Relaxed structures: AuAlS2

In AuAlS2, one Al atom in 8 was replaced by Si, Cd or Hg. All runs used one cell of 32 atoms, in which the atoms and the lattice relaxed.

Si substituting for Al in AuAlS2 (Ibam), 1 in 8, relaxed in r2SCAN+D3(BJ) (VASP):
{"group": "F222", "cell": {"a": 11.892, "b": 12.791, "c": 17.822}, "sites": [["Al", "4a", 0, 0, 0], ["Al", "4c", 0.25, 0.25, 0.25], ["Al", "4d", 0.25, 0.25, 0.75], ["Al", "8e", 0.2496, 0, 0], ["Al", "8j", 0, 0.25, 0.25], ["Au", "16k", 0.1249, 0.0001, 0.7496], ["Au", "16k", 0.1276, 0.2422, 0.0003], ["S", "16k", 0.1192, 0.0976, 0.4373], ["S", "16k", 0.1249, 0.156, 0.681], ["S", "16k", 0.1253, 0.1557, 0.1814], ["S", "16k", 0.1257, 0.089, 0.9282], ["Si", "4b", 0, 0, 0.5]]}

Si substituting for Al in AuAlS2 (Ibam), 1 in 8, relaxed in rev-vdW-DF2 (VASP):
{"group": "F222", "cell": {"a": 12.003, "b": 12.813, "c": 17.791}, "sites": [["Al", "4a", 0, 0, 0], ["Al", "4c", 0.25, 0.25, 0.25], ["Al", "4d", 0.25, 0.25, 0.75], ["Al", "8e", 0.2495, 0, 0], ["Al", "8j", 0.0001, 0.25, 0.75], ["Au", "16k", 0.1249, 0.0004, 0.7491], ["Au", "16k", 0.1275, 0.2421, 0.0001], ["S", "16k", 0.1205, 0.098, 0.4354], ["S", "16k", 0.125, 0.1566, 0.6792], ["S", "16k", 0.1251, 0.1555, 0.1802], ["S", "16k", 0.1258, 0.0887, 0.9267], ["Si", "4b", 0, 0, 0.5]]}

Cd substituting for Al in AuAlS2 (Ibam), 1 in 8, relaxed in r2SCAN+D3(BJ) (VASP):
{"group": "F222", "cell": {"a": 11.977, "b": 12.746, "c": 17.802}, "sites": [["Al", "4a", 0, 0, 0], ["Al", "4c", 0.25, 0.25, 0.25], ["Al", "4d", 0.25, 0.25, 0.75], ["Al", "8e", 0.2461, 0, 0], ["Al", "8j", 0.0011, 0.25, 0.75], ["Au", "16k", 0.1249, 0.0005, 0.7479], ["Au", "16k", 0.1272, 0.2498, 0.4981], ["Cd", "4b", 0, 0, 0.5], ["S", "16k", 0.1212, 0.0955, 0.9306], ["S", "16k", 0.1235, 0.1548, 0.1828], ["S", "16k", 0.1257, 0.1572, 0.6799], ["S", "16k", 0.1449, 0.0996, 0.4251]]}

Cd substituting for Al in AuAlS2 (Ibam), 1 in 8, relaxed in rev-vdW-DF2 (VASP):
{"group": "F222", "cell": {"a": 12.073, "b": 12.779, "c": 17.715}, "sites": [["Al", "4a", 0, 0, 0], ["Al", "4c", 0.25, 0.25, 0.25], ["Al", "4d", 0.25, 0.25, 0.75], ["Al", "8e", 0.2466, 0, 0], ["Al", "8j", 0.0012, 0.25, 0.75], ["Au", "16k", 0.1249, 0.0003, 0.7479], ["Au", "16k", 0.1273, 0.25, 0.002], ["Cd", "4b", 0, 0, 0.5], ["S", "16k", 0.1215, 0.0953, 0.929], ["S", "16k", 0.1235, 0.1551, 0.1811], ["S", "16k", 0.1257, 0.1572, 0.6784], ["S", "16k", 0.1443, 0.0995, 0.4235]]}

Hg substituting for Al in AuAlS2 (Ibam), 1 in 8, relaxed in r2SCAN+D3(BJ) (VASP):
{"group": "F222", "cell": {"a": 11.982, "b": 12.773, "c": 17.788}, "sites": [["Al", "4a", 0, 0, 0], ["Al", "4c", 0.25, 0.25, 0.25], ["Al", "4d", 0.25, 0.25, 0.75], ["Al", "8e", 0.2461, 0, 0], ["Al", "8j", 0.0013, 0.25, 0.75], ["Au", "16k", 0.1249, 0.0006, 0.7476], ["Au", "16k", 0.1278, 0.2491, 0.002], ["Hg", "4b", 0, 0, 0.5], ["S", "16k", 0.1212, 0.095, 0.9303], ["S", "16k", 0.1236, 0.1546, 0.1831], ["S", "16k", 0.1257, 0.1572, 0.6799], ["S", "16k", 0.1463, 0.1011, 0.4251]]}

Hg substituting for Al in AuAlS2 (Ibam), 1 in 8, relaxed in rev-vdW-DF2 (VASP):
{"group": "F222", "cell": {"a": 12.09, "b": 12.805, "c": 17.675}, "sites": [["Al", "4a", 0, 0, 0], ["Al", "4c", 0.25, 0.25, 0.25], ["Al", "4d", 0.25, 0.25, 0.75], ["Al", "8e", 0.2464, 0, 0], ["Al", "8j", 0.0014, 0.25, 0.75], ["Au", "16k", 0.1249, 0.0005, 0.7475], ["Au", "16k", 0.128, 0.2489, 0.0022], ["Hg", "4b", 0, 0, 0.5], ["S", "16k", 0.1214, 0.0948, 0.9287], ["S", "16k", 0.1235, 0.1548, 0.1814], ["S", "16k", 0.1257, 0.1574, 0.6782], ["S", "16k", 0.1462, 0.1011, 0.4233]]}
